Trigonal Nb2S3Te from first principles

This crystal was derived from W2S3Te (P3m1; itself made from WS2 by substitution) by rearranging the S and Te atoms into a pattern of space group P3m1, then replacing W by Nb.

The geometry is from PBE+D3(BJ) (VASP, 450 eV cutoff) under symmetry constraints.

Computing times, on virtual CPUs of a shared server
Method | k-points | One run
PBE+D3(BJ) (VASP) | 12×12×2 | 2.8 min on 8 CPUs
One run is the wall time to compute the 12-atom cell from scratch, at fixed geometry with those k-points, plus any analysis of its bands, orbitals and charges, which differs between methods.

The density of states is a broadened average over interpolated bands, and can be 20% or more from the value at the Fermi level itself. The orbitals' densities at the program's own Fermi level add up to more than the PBE+D3(BJ) density of states. Two such values in three are over 10% too low, and some by half. The formation energy's elemental references include the S8 molecule.

The crystal is trigonal (P-3m1). Its primitive cell in POSCAR format:
Nb2S3Te
1.0
1.69 -2.9272 0
-3.38 0 0
0 0 -24.6022
S Te Nb
6 2 4
Direct
0.6667 0.3333 0.4326
0.6667 0.3333 0.9552
0.3333 0.6667 0.0674
0.3333 0.6667 0.5448
0.6667 0.3333 0.3079
0.3333 0.6667 0.1921
0.6667 0.3333 0.8147
0.3333 0.6667 0.6853
0.3333 0.6667 0.3703
0.3333 0.6667 0.8964
0.6667 0.3333 0.1297
0.6667 0.3333 0.6036

Property | PBE+D3(BJ)
Formation energy (eV/atom) | −0.958
Volume per atom (Å³) | 20.28
Density of states within 0.4 eV of E_F (states/eV per atom) | 0.74

It has no band gap in PBE+D3(BJ), and the states at the Fermi level are mainly Nb d.